Relaxed structures: Zr2Si

In Zr2Si, one Si atom in 8 was replaced by Ni, In or Bi. All runs used one cell of 24 atoms, in which the atoms and the lattice relaxed.

Zr2Si (I4/mcm), relaxed in LDA (our DFT code):
{"group": "I4/mcm", "cell": {"a": 6.496, "c": 5.241}, "sites": [["Si", "4a", 0, 0, 0.25], ["Zr", "8h", 0.1574, 0.3426, 0.5]]}

Ni substituting for Si in Zr2Si (I4/mcm), 1 in 8, relaxed in r2SCAN (our DFT code):
{"group": "I422", "cell": {"a": 9.338, "c": 10.63}, "sites": [["Ni", "2a", 0, 0, 0], ["Si", "2b", 0, 0, 0.5], ["Si", "4c", 0, 0.5, 0], ["Si", "4d", 0, 0.5, 0.25], ["Si", "4e", 0, 0, 0.2439], ["Zr", "16k", 0.0915, 0.2495, 0.875], ["Zr", "16k", 0.0927, 0.2489, 0.3748]]}

Ni substituting for Si in Zr2Si (I4/mcm), 1 in 8, relaxed in PBEsol (VASP):
{"group": "I422", "cell": {"a": 9.239, "c": 10.559}, "sites": [["Ni", "2a", 0, 0, 0], ["Si", "2b", 0, 0, 0.5], ["Si", "4c", 0, 0.5, 0], ["Si", "4d", 0, 0.5, 0.25], ["Si", "4e", 0, 0, 0.2445], ["Zr", "16k", 0.0916, 0.2493, 0.8754], ["Zr", "16k", 0.0928, 0.2491, 0.3749]]}

Ni substituting for Si in Zr2Si (I4/mcm), 1 in 8, relaxed in LDA (our DFT code):
{"group": "I422", "cell": {"a": 9.156, "c": 10.49}, "sites": [["Ni", "2a", 0, 0, 0], ["Si", "2b", 0, 0, 0.5], ["Si", "4c", 0, 0.5, 0], ["Si", "4d", 0, 0.5, 0.25], ["Si", "4e", 0, 0, 0.2444], ["Zr", "16k", 0.0919, 0.2491, 0.8757], ["Zr", "16k", 0.0933, 0.2491, 0.3748]]}

Ni substituting for Si in Zr2Si (I4/mcm), 1 in 8, relaxed in HSE06 (our DFT code):
{"group": "I422", "cell": {"a": 9.323, "c": 10.597}, "sites": [["Ni", "2a", 0, 0, 0], ["Si", "2b", 0, 0, 0.5], ["Si", "4c", 0, 0.5, 0], ["Si", "4d", 0, 0.5, 0.25], ["Si", "4e", 0, 0, 0.2433], ["Zr", "16k", 0.0919, 0.2502, 0.8738], ["Zr", "16k", 0.0933, 0.2487, 0.3743]]}

In substituting for Si in Zr2Si (I4/mcm), 1 in 8, relaxed in r2SCAN (our DFT code):
{"group": "I422", "cell": {"a": 9.436, "c": 10.704}, "sites": [["In", "2a", 0, 0, 0], ["Si", "2b", 0, 0, 0.5], ["Si", "4c", 0, 0.5, 0], ["Si", "4d", 0, 0.5, 0.25], ["Si", "4e", 0, 0, 0.2554], ["Zr", "16k", 0.0921, 0.2506, 0.3752], ["Zr", "16k", 0.095, 0.2557, 0.8705]]}

In substituting for Si in Zr2Si (I4/mcm), 1 in 8, relaxed in PBEsol (VASP):
{"group": "I422", "cell": {"a": 9.327, "c": 10.65}, "sites": [["In", "2a", 0, 0, 0], ["Si", "2b", 0, 0, 0.5], ["Si", "4c", 0, 0.5, 0], ["Si", "4d", 0, 0.5, 0.25], ["Si", "4e", 0, 0, 0.2551], ["Zr", "16k", 0.0921, 0.2508, 0.3753], ["Zr", "16k", 0.095, 0.2557, 0.8704]]}

In substituting for Si in Zr2Si (I4/mcm), 1 in 8, relaxed in LDA (our DFT code):
{"group": "I422", "cell": {"a": 9.238, "c": 10.589}, "sites": [["In", "2a", 0, 0, 0], ["Si", "2b", 0, 0, 0.5], ["Si", "4c", 0, 0.5, 0], ["Si", "4d", 0, 0.5, 0.25], ["Si", "4e", 0, 0, 0.255], ["Zr", "16k", 0.0926, 0.2508, 0.3754], ["Zr", "16k", 0.0954, 0.2555, 0.8705]]}

In substituting for Si in Zr2Si (I4/mcm), 1 in 8, relaxed in HSE06 (our DFT code):
{"group": "I422", "cell": {"a": 9.431, "c": 10.646}, "sites": [["In", "2a", 0, 0, 0], ["Si", "2b", 0, 0, 0.5], ["Si", "4c", 0, 0.5, 0], ["Si", "4d", 0, 0.5, 0.25], ["Si", "4e", 0, 0, 0.255], ["Zr", "16k", 0.0925, 0.2504, 0.3749], ["Zr", "16k", 0.0955, 0.2555, 0.8705]]}

Bi substituting for Si in Zr2Si (I4/mcm), 1 in 8, relaxed in r2SCAN (our DFT code):
{"group": "I422", "cell": {"a": 9.442, "c": 10.752}, "sites": [["Bi", "2a", 0, 0, 0], ["Si", "2b", 0, 0, 0.5], ["Si", "4c", 0, 0.5, 0], ["Si", "4d", 0, 0.5, 0.25], ["Si", "4e", 0, 0, 0.2625], ["Zr", "16k", 0.0925, 0.2514, 0.3751], ["Zr", "16k", 0.0945, 0.257, 0.8691]]}

Bi substituting for Si in Zr2Si (I4/mcm), 1 in 8, relaxed in PBEsol (VASP):
{"group": "I422", "cell": {"a": 9.341, "c": 10.687}, "sites": [["Bi", "2a", 0, 0, 0], ["Si", "2b", 0, 0, 0.5], ["Si", "4c", 0, 0.5, 0], ["Si", "4d", 0, 0.5, 0.25], ["Si", "4e", 0, 0, 0.2619], ["Zr", "16k", 0.0923, 0.2514, 0.3753], ["Zr", "16k", 0.0946, 0.257, 0.8691]]}

Bi substituting for Si in Zr2Si (I4/mcm), 1 in 8, relaxed in LDA (our DFT code):
{"group": "I422", "cell": {"a": 9.257, "c": 10.624}, "sites": [["Bi", "2a", 0, 0, 0], ["Si", "2b", 0, 0, 0.5], ["Si", "4c", 0, 0.5, 0], ["Si", "4d", 0, 0.5, 0.25], ["Si", "4e", 0, 0, 0.262], ["Zr", "16k", 0.0926, 0.2515, 0.3754], ["Zr", "16k", 0.095, 0.2569, 0.8691]]}

Bi substituting for Si in Zr2Si (I4/mcm), 1 in 8, relaxed in HSE06 (our DFT code):
{"group": "I422", "cell": {"a": 9.427, "c": 10.698}, "sites": [["Bi", "2a", 0, 0, 0], ["Si", "2b", 0, 0, 0.5], ["Si", "4c", 0, 0.5, 0], ["Si", "4d", 0, 0.5, 0.25], ["Si", "4e", 0, 0, 0.2619], ["Zr", "16k", 0.0929, 0.2514, 0.3746], ["Zr", "16k", 0.0948, 0.2568, 0.869]]}
